Relaxed structures: Lu2NBi

In Lu2NBi, every N atom was replaced by P or As. Each began in the structure of Lu2NBi, and the atoms and the lattice relaxed within its symmetry.

Lu2NBi (P4/nmm), relaxed in r2SCAN (our DFT code):
{"group": "P4/nmm", "origin": 2, "cell": {"a": 4.431, "c": 8.883}, "sites": [["Bi", "2c", 0.25, 0.25, 0.318], ["Lu", "2a", 0.25, 0.75, 0], ["Lu", "2c", 0.25, 0.25, 0.6836], ["N", "2c", 0.25, 0.25, 0.9268]]}

Lu2NBi (P4/nmm), relaxed in SOGGA11 (VASP):
{"group": "P4/nmm", "origin": 2, "cell": {"a": 4.485, "c": 8.9}, "sites": [["Bi", "2c", 0.25, 0.25, 0.3129], ["Lu", "2a", 0.25, 0.75, 0], ["Lu", "2c", 0.25, 0.25, 0.6806], ["N", "2c", 0.25, 0.25, 0.927]]}

Lu2NBi (P4/nmm), relaxed in r2SCAN+SOC (our DFT code):
{"group": "P4/nmm", "origin": 2, "cell": {"a": 4.422, "c": 8.874}, "sites": [["Bi", "2c", 0.25, 0.25, 0.3189], ["Lu", "2a", 0.25, 0.75, 0], ["Lu", "2c", 0.25, 0.25, 0.6836], ["N", "2c", 0.25, 0.25, 0.9267]]}

Lu2NBi (P4/nmm), relaxed in HSE06 (our DFT code):
{"group": "P4/nmm", "origin": 2, "cell": {"a": 4.449, "c": 8.902}, "sites": [["Bi", "2c", 0.25, 0.25, 0.3172], ["Lu", "2a", 0.25, 0.75, 0], ["Lu", "2c", 0.25, 0.25, 0.6828], ["N", "2c", 0.25, 0.25, 0.9265]]}

Lu2PBi (P4/nmm), unstable to distortion according to a learned potential, relaxed in PBEsol (our DFT code):
{"group": "P4/nmm", "origin": 2, "cell": {"a": 4.786, "c": 9.531}, "sites": [["Bi", "2c", 0.25, 0.25, 0.3071], ["Lu", "2a", 0.25, 0.75, 0], ["Lu", "2c", 0.25, 0.25, 0.6241], ["P", "2c", 0.25, 0.25, 0.8941]]}

Lu2PBi (P4/nmm), unstable to distortion according to a learned potential, relaxed in SOGGA11 (VASP):
{"group": "P4/nmm", "origin": 2, "cell": {"a": 4.943, "c": 9.679}, "sites": [["Bi", "2c", 0.25, 0.25, 0.3082], ["Lu", "2a", 0.25, 0.75, 0], ["Lu", "2c", 0.25, 0.25, 0.6284], ["P", "2c", 0.25, 0.25, 0.9]]}

Lu2PBi (P4/nmm), unstable to distortion according to a learned potential, relaxed in r2SCAN+SOC (our DFT code):
{"group": "P4/nmm", "origin": 2, "cell": {"a": 4.82, "c": 9.804}, "sites": [["Bi", "2c", 0.25, 0.25, 0.3204], ["Lu", "2a", 0.25, 0.75, 0], ["Lu", "2c", 0.25, 0.25, 0.6304], ["P", "2c", 0.25, 0.25, 0.8968]]}

Lu2PBi (P4/nmm), unstable to distortion according to a learned potential, relaxed in HSE06 (our DFT code):
{"group": "P4/nmm", "origin": 2, "cell": {"a": 4.858, "c": 9.754}, "sites": [["Bi", "2c", 0.25, 0.25, 0.3131], ["Lu", "2a", 0.25, 0.75, 0], ["Lu", "2c", 0.25, 0.25, 0.6262], ["P", "2c", 0.25, 0.25, 0.8955]]}

Lu2AsBi (P4/nmm), unstable to distortion according to a learned potential, relaxed in PBEsol (our DFT code):
{"group": "P4/nmm", "origin": 2, "cell": {"a": 4.819, "c": 9.852}, "sites": [["As", "2c", 0.25, 0.25, 0.8799], ["Bi", "2c", 0.25, 0.25, 0.3061], ["Lu", "2a", 0.25, 0.75, 0], ["Lu", "2c", 0.25, 0.25, 0.6092]]}

Lu2AsBi (P4/nmm), unstable to distortion according to a learned potential, relaxed in SOGGA11 (VASP):
{"group": "P4/nmm", "origin": 2, "cell": {"a": 5.016, "c": 9.912}, "sites": [["As", "2c", 0.25, 0.25, 0.8927], ["Bi", "2c", 0.25, 0.25, 0.3093], ["Lu", "2a", 0.25, 0.75, 0], ["Lu", "2c", 0.25, 0.25, 0.6199]]}

Lu2AsBi (P4/nmm), unstable to distortion according to a learned potential, relaxed in r2SCAN+SOC (our DFT code):
{"group": "P4/nmm", "origin": 2, "cell": {"a": 4.866, "c": 10.145}, "sites": [["As", "2c", 0.25, 0.25, 0.8866], ["Bi", "2c", 0.25, 0.25, 0.3231], ["Lu", "2a", 0.25, 0.75, 0], ["Lu", "2c", 0.25, 0.25, 0.6196]]}

Lu2AsBi (P4/nmm), unstable to distortion according to a learned potential, relaxed in HSE06 (our DFT code):
{"group": "P4/nmm", "origin": 2, "cell": {"a": 4.911, "c": 10.042}, "sites": [["As", "2c", 0.25, 0.25, 0.8852], ["Bi", "2c", 0.25, 0.25, 0.3139], ["Lu", "2a", 0.25, 0.75, 0], ["Lu", "2c", 0.25, 0.25, 0.6144]]}
